Relaxed structures: Ga3AlO6

The amount of Sn in Ga3AlO6 was varied, by putting it in place of one Ga atom (site 1 of 3) in cells of 30 and 20 atoms. In each cell the atoms and the lattice relaxed.

Sn substituting for Ga (site 1 of 3) in Ga3AlO6 (Cm), 11.1% Sn, relaxed in PBE (VASP):
30
Lattice="-1.4193 -3.0822 5.7462 -4.8176 -1.5379 -5.7299 6.2359 -4.6185 -0.0124" pbc="T T T"
O 0.882 -4.619 -4.308
Ga -3.29 -3.117 -3.906
O -1.376 -3.067 -3.168
O -3.405 -4.614 -2.454
O 2.835 -6.204 -2.438
Al -1.525 -4.613 -1.799
Al -1.511 -1.568 -1.775
O 0.362 -7.7 -1.455
O 0.358 -4.605 -1.528
Ga 1.364 -6.142 -1.21
Ga -4.86 -4.641 -1.22
Ga 1.377 -3.077 -1.162
O -1.809 -6.136 -0.683
O 4.411 -4.631 -0.717
O -1.808 -3.09 -0.663
O 1.941 -6.058 0.577
O -4.297 -4.715 0.576
O 1.897 -3.082 0.632
Ga 4.712 -4.651 1.128
Ga -1.515 -6.124 1.16
Ga -1.387 -3.083 1.162
O -0.408 -4.638 1.488
O -0.418 -1.519 1.486
Sn 1.52 -7.698 1.802
Ga 1.533 -4.577 1.843
O 3.45 -4.633 2.564
O -2.706 -3.079 2.577
O 1.418 -6.121 3.332
Al 3.309 -6.14 3.967
O -1.07 -4.637 4.249

Sn substituting for Ga (site 1 of 3) in Ga3AlO6 (Cm), 16.7% Sn, relaxed in PBE (VASP):
20
Lattice="0.0017 -6.2016 -0.0039 6.28 1.5487 -0.0058 -1.4227 3.1048 5.7784" pbc="T T T"
O 1.951 -3.006 0.574
O 1.94 -0.094 0.577
Ga 4.741 -1.52 1.139
Ga 4.826 1.514 1.155
O 5.738 -3.084 1.434
O 5.853 -0.022 1.483
Sn 1.529 -4.649 1.816
Ga 1.537 -1.552 1.856
O 3.476 -1.531 2.582
O 3.549 1.525 2.599
O 1.444 -3.043 3.334
O 1.428 -0.054 3.349
Al 3.342 -0.014 3.994
Al 3.347 3.123 3.98
O 5.222 3.11 4.223
O -1.061 -1.552 4.313
Ga -0.039 -3.104 4.557
Ga -0.058 0.013 4.566
O 3.057 -1.563 5.091
O 3.045 1.57 5.06
